CdHg2STe2 (Cmc21)

The starting structure is a calculated one from the Alexandria database (agm004751317).

We optimised the atoms and lattice with plane-wave HSE06 in our DFT code, keeping the symmetry. For comparison we relaxed it with r2SCAN (our DFT code) and the machine-learned potential PET-OMat-S.

Computing times, on virtual CPUs of a shared AMD EPYC server
Method | k-points | One run
HSE06 (our DFT code) | 4×4×4 | 95 s on 6 CPUs
HSE06 (VASP) | 2×2×2 | not given
r2SCAN (our DFT code) | 4×4×4 | 80 s on 2 CPUs
MS2 (VASP) | 4×4×4 | not given
TASK (VASP) | 4×4×4 | not given
PET-OMat-S | n/a | under 1 s on 1 CPU
One run is the wall time to compute the 12-atom cell from scratch, at fixed geometry with those k-points, plus any analysis of its bands, orbitals and charges, which differs between methods. Semilocal runs correct the energies, forces and stresses of HSE06 (VASP) for a coarse k-mesh, and a single run's time leaves them out.

Spin-orbit coupling is left out of the properties listed below, though the crystal holds Hg and Te. The formation energy's elemental references include the S8 molecule.

The crystal is orthorhombic (Cmc21). Its primitive cell in fractional coordinates:
a, b, c = 7.753, 7.753, 7.339 Å; α, β, γ = 90°, 90°, 59.91°
S 0.657 0.343 0.1105
S 0.343 0.657 0.6105
Cd 0.6415 0.3585 0.4594
Cd 0.3585 0.6415 0.9594
Te 0.9918 0.3316 0.6132
Te 0.0082 0.6684 0.1132
Te 0.6684 0.0082 0.6132
Te 0.3316 0.9918 0.1132
Hg 0.9774 0.337 0
Hg 0.0226 0.663 0.5
Hg 0.663 0.0226 0
Hg 0.337 0.9774 0.5

Cd has 2 S at 2.56 and 2 Te at 2.85 Å; Hg has 1 S at 2.59 and 3 Te at 2.82 to 2.84 Å.

Property | HSE06 | r2SCAN | PET-OMat-S
Band gap (eV) | 0.62 | 0.19 | n/a
Formation energy (eV/atom) | −0.393 | −0.350 | −0.271
Volume per atom (Å³) | 31.80 | 31.85 | 33.01
Bulk modulus (GPa) | n/a | n/a | 38
Shear modulus (GPa) | n/a | n/a | 13
Debye temperature from elasticity (K) | n/a | n/a | 147

In HSE06 the gap is direct; the valence edge is mainly Te p and S p; the conduction edge is mainly Hg s and Te s.

At 0 K, PBEsol in our DFT code finds no imaginary vibration at the zone centre.